Crystal record: W3ZrS4Se4 (P3m1)

W3ZrS4Se4 was modelled from W3MoS4Se4 (P3m1; itself made from WS2 by substitution) by replacing Mo by Zr.

How was it computed?
Structure relaxed by PBE+D3(BJ) in the program GPAW.

Computing times, on virtual CPUs of a shared server
Method | k-points | One run
PBE+D3(BJ) (GPAW) | 12×12×1 | 2.1 min on 6 CPUs
One run is the wall time to compute the 12-atom cell from scratch, at fixed geometry with those k-points, plus any analysis of its bands, orbitals and charges, which differs between methods.

The density of states is a broadened average over interpolated bands, and can be 20% or more from the value at the Fermi level itself. The formation energy's elemental references include the S8 molecule.

Where are the atoms?
The crystal is trigonal (P3m1). Its primitive cell in fractional coordinates:
a, b, c = 3.295, 3.295, 24.87 Å; α, β, γ = 90°, 90°, 120°
S 0.6667 0.3333 0.309
S 0.6667 0.3333 0.8069
S 0 0 0.5674
S 0 0 0.6902
Se 0 0 0.0568
Se 0.6667 0.3333 0.4479
Se 0 0 0.1918
Se 0.6667 0.3333 0.9357
Zr 0 0 0.3737
W 0.6667 0.3333 0.1243
W 0.6667 0.3333 0.6288
W 0 0 0.8677

What does the calculation predict?
Formation energy (eV/atom): PBE+D3(BJ) gives −0.843
Volume per atom (Å³): PBE+D3(BJ) gives 19.48
Density of states within 0.4 eV of E_F (states/eV per atom): PBE+D3(BJ) gives 0.20

It has no band gap in PBE+D3(BJ), and the states at the Fermi level are mainly Zr d and Se p.